Relaxed structures: CsTlGeCl5Br

In CsTlGeCl5Br, every Ge atom was replaced by Si, Ti or Sn. Each began in the structure of CsTlGeCl5Br, and the atoms and the lattice relaxed within its symmetry.

CsTlGeCl5Br (Imm2), relaxed in HSE06 (our DFT code):
{"group": "Imm2", "cell": {"a": 7.2, "b": 7.509, "c": 10.38}, "sites": [["Br", "2a", 0, 0, 0.5083], ["Cl", "2a", 0, 0, 0.9689], ["Cl", "8e", 0.2269, 0.2169, 0.7467], ["Cs", "2b", 0, 0.5, 0.5044], ["Ge", "2a", 0, 0, 0.7479], ["Tl", "2b", 0, 0.5, 0.0221]]}

CsTlGeCl5Br (Imm2), relaxed in LDA (GPAW):
{"group": "Imm2", "cell": {"a": 6.819, "b": 6.964, "c": 9.659}, "sites": [["Br", "2a", 0, 0, 0.4957], ["Cl", "2a", 0, 0, 0.9877], ["Cl", "8e", 0.2383, 0.2334, 0.7499], ["Cs", "2b", 0, 0.5, 0.503], ["Ge", "2a", 0, 0, 0.7508], ["Tl", "2b", 0, 0.5, 0.0014]]}

CsTlGeCl5Br (Imm2), relaxed in mBEEF (VASP):
{"group": "Imm2", "cell": {"a": 7.286, "b": 7.46, "c": 10.428}, "sites": [["Br", "2a", 0, 0, 0.5109], ["Cl", "2a", 0, 0, 0.9719], ["Cl", "8e", 0.2252, 0.2199, 0.7495], ["Cs", "2b", 0, 0.5, 0.5034], ["Ge", "2a", 0, 0, 0.7506], ["Tl", "2b", 0, 0.5, 0.0035]]}

CsTlGeCl5Br (Imm2), relaxed in r2SCAN+SOC (our DFT code):
{"group": "Imm2", "cell": {"a": 7.12, "b": 7.313, "c": 10.127}, "sites": [["Br", "2a", 0, 0, 0.5038], ["Cl", "2a", 0, 0, 0.9778], ["Cl", "8e", 0.2302, 0.2239, 0.7491], ["Cs", "2b", 0, 0.5, 0.5032], ["Ge", "2a", 0, 0, 0.7503], ["Tl", "2b", 0, 0.5, 0.0071]]}

CsTlGeCl5Br (Imm2), relaxed in r2SCANh (VASP):
{"group": "Imm2", "cell": {"a": 7.127, "b": 7.276, "c": 10.107}, "sites": [["Br", "2a", 0, 0, 0.505], ["Cl", "2a", 0, 0, 0.9781], ["Cl", "8e", 0.2287, 0.2242, 0.7499], ["Cs", "2b", 0, 0.5, 0.5028], ["Ge", "2a", 0, 0, 0.7509], ["Tl", "2b", 0, 0.5, 0.0018]]}

CsTlSiCl5Br (Imm2), relaxed in PBEsol (our DFT code):
{"group": "Imm2", "cell": {"a": 6.95, "b": 7.16, "c": 9.951}, "sites": [["Br", "2a", 0, 0, 0.5072], ["Cl", "2a", 0, 0, 0.9739], ["Cl", "8e", 0.2258, 0.2191, 0.7492], ["Cs", "2b", 0, 0.5, 0.5035], ["Si", "2a", 0, 0, 0.7515], ["Tl", "2b", 0, 0.5, 0.0053]]}

CsTlSiCl5Br (Imm2), relaxed in r2SCAN (our DFT code):
{"group": "Imm2", "cell": {"a": 7.075, "b": 7.245, "c": 10.091}, "sites": [["Br", "2a", 0, 0, 0.51], ["Cl", "2a", 0, 0, 0.9727], ["Cl", "8e", 0.2224, 0.2172, 0.7502], ["Cs", "2b", 0, 0.5, 0.5033], ["Si", "2a", 0, 0, 0.7528], ["Tl", "2b", 0, 0.5, 0.9987]]}

CsTlSiCl5Br (Imm2), relaxed in LDA (GPAW):
{"group": "Imm2", "cell": {"a": 6.768, "b": 6.927, "c": 9.616}, "sites": [["Br", "2a", 0, 0, 0.5014], ["Cl", "2a", 0, 0, 0.9815], ["Cl", "8e", 0.2308, 0.2255, 0.7502], ["Cs", "2b", 0, 0.5, 0.5036], ["Si", "2a", 0, 0, 0.7523], ["Tl", "2b", 0, 0.5, 0.9988]]}

CsTlSiCl5Br (Imm2), relaxed in r2SCAN+SOC (our DFT code):
{"group": "Imm2", "cell": {"a": 7.061, "b": 7.243, "c": 10.09}, "sites": [["Br", "2a", 0, 0, 0.5098], ["Cl", "2a", 0, 0, 0.9726], ["Cl", "8e", 0.2228, 0.2172, 0.7501], ["Cs", "2b", 0, 0.5, 0.5035], ["Si", "2a", 0, 0, 0.7528], ["Tl", "2b", 0, 0.5, 0.9992]]}

CsTlSiCl5Br (Imm2), relaxed in r2SCANh (VASP):
{"group": "Imm2", "cell": {"a": 7.052, "b": 7.236, "c": 10.068}, "sites": [["Br", "2a", 0, 0, 0.51], ["Cl", "2a", 0, 0, 0.9723], ["Cl", "8e", 0.2222, 0.2165, 0.7501], ["Cs", "2b", 0, 0.5, 0.5035], ["Si", "2a", 0, 0, 0.7528], ["Tl", "2b", 0, 0.5, 0.9994]]}

CsTlTiCl5Br (Imm2), relaxed in PBEsol (our DFT code):
{"group": "Imm2", "cell": {"a": 6.962, "b": 7.236, "c": 10.161}, "sites": [["Br", "2a", 0, 0, 0.4996], ["Cl", "2a", 0, 0, 0.9773], ["Cl", "8e", 0.2378, 0.2273, 0.7442], ["Cs", "2b", 0, 0.5, 0.5031], ["Ti", "2a", 0, 0, 0.7487], ["Tl", "2b", 0, 0.5, 0.033]]}

CsTlTiCl5Br (Imm2), relaxed in r2SCAN (our DFT code):
{"group": "Imm2", "cell": {"a": 7.109, "b": 7.319, "c": 10.217}, "sites": [["Br", "2a", 0, 0, 0.5015], ["Cl", "2a", 0, 0, 0.9799], ["Cl", "8e", 0.2339, 0.2266, 0.7469], ["Cs", "2b", 0, 0.5, 0.503], ["Ti", "2a", 0, 0, 0.7507], ["Tl", "2b", 0, 0.5, 0.0155]]}

CsTlTiCl5Br (Imm2), relaxed in LDA (GPAW):
{"group": "Imm2", "cell": {"a": 6.79, "b": 6.952, "c": 9.716}, "sites": [["Br", "2a", 0, 0, 0.4945], ["Cl", "2a", 0, 0, 0.9898], ["Cl", "8e", 0.2414, 0.2354, 0.7475], ["Cs", "2b", 0, 0.5, 0.5027], ["Ti", "2a", 0, 0, 0.7521], ["Tl", "2b", 0, 0.5, 0.0095]]}

CsTlTiCl5Br (Imm2), relaxed in r2SCAN+SOC (our DFT code):
{"group": "Imm2", "cell": {"a": 7.09, "b": 7.331, "c": 10.238}, "sites": [["Br", "2a", 0, 0, 0.5011], ["Cl", "2a", 0, 0, 0.9785], ["Cl", "8e", 0.2348, 0.226, 0.7459], ["Cs", "2b", 0, 0.5, 0.5032], ["Ti", "2a", 0, 0, 0.7499], ["Tl", "2b", 0, 0.5, 0.022]]}

CsTlTiCl5Br (Imm2), relaxed in r2SCANh (VASP):
{"group": "Imm2", "cell": {"a": 7.101, "b": 7.291, "c": 10.169}, "sites": [["Br", "2a", 0, 0, 0.5017], ["Cl", "2a", 0, 0, 0.981], ["Cl", "8e", 0.2334, 0.2269, 0.7478], ["Cs", "2b", 0, 0.5, 0.5029], ["Ti", "2a", 0, 0, 0.7513], ["Tl", "2b", 0, 0.5, 0.0104]]}

CsTlSnCl5Br (Imm2), relaxed in PBEsol (our DFT code):
{"group": "Imm2", "cell": {"a": 7.111, "b": 7.365, "c": 10.359}, "sites": [["Br", "2a", 0, 0, 0.494], ["Cl", "2a", 0, 0, 0.981], ["Cl", "8e", 0.2456, 0.2341, 0.7439], ["Cs", "2b", 0, 0.5, 0.5026], ["Sn", "2a", 0, 0, 0.7452], ["Tl", "2b", 0, 0.5, 0.0399]]}

CsTlSnCl5Br (Imm2), relaxed in r2SCAN (our DFT code):
{"group": "Imm2", "cell": {"a": 7.235, "b": 7.432, "c": 10.381}, "sites": [["Br", "2a", 0, 0, 0.496], ["Cl", "2a", 0, 0, 0.9831], ["Cl", "8e", 0.241, 0.2327, 0.7463], ["Cs", "2b", 0, 0.5, 0.5028], ["Sn", "2a", 0, 0, 0.7474], ["Tl", "2b", 0, 0.5, 0.0239]]}

CsTlSnCl5Br (Imm2), relaxed in LDA (GPAW):
{"group": "Imm2", "cell": {"a": 6.918, "b": 7.061, "c": 9.913}, "sites": [["Br", "2a", 0, 0, 0.4882], ["Cl", "2a", 0, 0, 0.9926], ["Cl", "8e", 0.2493, 0.2426, 0.7468], ["Cs", "2b", 0, 0.5, 0.5019], ["Sn", "2a", 0, 0, 0.7482], ["Tl", "2b", 0, 0.5, 0.0205]]}

CsTlSnCl5Br (Imm2), relaxed in mBEEF (VASP):
{"group": "Imm2", "cell": {"a": 7.393, "b": 7.56, "c": 10.518}, "sites": [["Br", "2a", 0, 0, 0.5004], ["Cl", "2a", 0, 0, 0.9811], ["Cl", "8e", 0.2352, 0.2292, 0.7475], ["Cs", "2b", 0, 0.5, 0.5028], ["Sn", "2a", 0, 0, 0.7487], ["Tl", "2b", 0, 0.5, 0.0154]]}

CsTlSnCl5Br (Imm2), relaxed in r2SCAN+SOC (our DFT code):
{"group": "Imm2", "cell": {"a": 7.219, "b": 7.444, "c": 10.406}, "sites": [["Br", "2a", 0, 0, 0.4958], ["Cl", "2a", 0, 0, 0.9816], ["Cl", "8e", 0.2418, 0.2322, 0.7454], ["Cs", "2b", 0, 0.5, 0.5027], ["Sn", "2a", 0, 0, 0.7466], ["Tl", "2b", 0, 0.5, 0.03]]}

CsTlSnCl5Br (Imm2), relaxed in r2SCANh (VASP):
{"group": "Imm2", "cell": {"a": 7.217, "b": 7.406, "c": 10.339}, "sites": [["Br", "2a", 0, 0, 0.4965], ["Cl", "2a", 0, 0, 0.984], ["Cl", "8e", 0.2404, 0.2328, 0.747], ["Cs", "2b", 0, 0.5, 0.5027], ["Sn", "2a", 0, 0, 0.7481], ["Tl", "2b", 0, 0.5, 0.019]]}

CsTlSiCl5Br (Imm2), held on the lattice of CsTlGeCl5Br, relaxed in HSE06 (our DFT code):
{"group": "Imm2", "cell": {"a": 7.199, "b": 7.509, "c": 10.382}, "sites": [["Br", "2a", 0, 0, 0.5144], ["Cl", "2a", 0, 0, 0.9619], ["Cl", "8e", 0.218, 0.2086, 0.7468], ["Cs", "2b", 0, 0.5, 0.5042], ["Si", "2a", 0, 0, 0.7492], ["Tl", "2b", 0, 0.5, 0.0216]]}

CsTlSiCl5Br (Imm2), held on the lattice of CsTlGeCl5Br, relaxed in PBEsol (our DFT code):
{"group": "Imm2", "cell": {"a": 6.996, "b": 7.245, "c": 10.021}, "sites": [["Br", "2a", 0, 0, 0.5072], ["Cl", "2a", 0, 0, 0.9705], ["Cl", "8e", 0.2247, 0.2165, 0.7476], ["Cs", "2b", 0, 0.5, 0.5033], ["Si", "2a", 0, 0, 0.7498], ["Tl", "2b", 0, 0.5, 0.0174]]}

CsTlSiCl5Br (Imm2), held on the lattice of CsTlGeCl5Br, relaxed in r2SCAN (our DFT code):
{"group": "Imm2", "cell": {"a": 7.139, "b": 7.301, "c": 10.128}, "sites": [["Br", "2a", 0, 0, 0.5106], ["Cl", "2a", 0, 0, 0.9719], ["Cl", "8e", 0.2205, 0.2157, 0.7502], ["Cs", "2b", 0, 0.5, 0.503], ["Si", "2a", 0, 0, 0.7528], ["Tl", "2b", 0, 0.5, 0.9993]]}

CsTlSiCl5Br (Imm2), held on the lattice of CsTlGeCl5Br, relaxed in LDA (GPAW):
{"group": "Imm2", "cell": {"a": 6.818, "b": 6.965, "c": 9.658}, "sites": [["Br", "2a", 0, 0, 0.5023], ["Cl", "2a", 0, 0, 0.9806], ["Cl", "8e", 0.2292, 0.2244, 0.7502], ["Cs", "2b", 0, 0.5, 0.5033], ["Si", "2a", 0, 0, 0.7524], ["Tl", "2b", 0, 0.5, 0.999]]}

CsTlSiCl5Br (Imm2), held on the lattice of CsTlGeCl5Br, relaxed in r2SCAN+SOC (our DFT code):
{"group": "Imm2", "cell": {"a": 7.122, "b": 7.311, "c": 10.125}, "sites": [["Br", "2a", 0, 0, 0.5103], ["Cl", "2a", 0, 0, 0.9717], ["Cl", "8e", 0.221, 0.2154, 0.75], ["Cs", "2b", 0, 0.5, 0.5033], ["Si", "2a", 0, 0, 0.7526], ["Tl", "2b", 0, 0.5, 0.0006]]}

CsTlSiCl5Br (Imm2), held on the lattice of CsTlGeCl5Br, relaxed in r2SCANh (VASP):
{"group": "Imm2", "cell": {"a": 7.127, "b": 7.277, "c": 10.107}, "sites": [["Br", "2a", 0, 0, 0.511], ["Cl", "2a", 0, 0, 0.9718], ["Cl", "8e", 0.2199, 0.2155, 0.7504], ["Cs", "2b", 0, 0.5, 0.5029], ["Si", "2a", 0, 0, 0.7531], ["Tl", "2b", 0, 0.5, 0.9982]]}
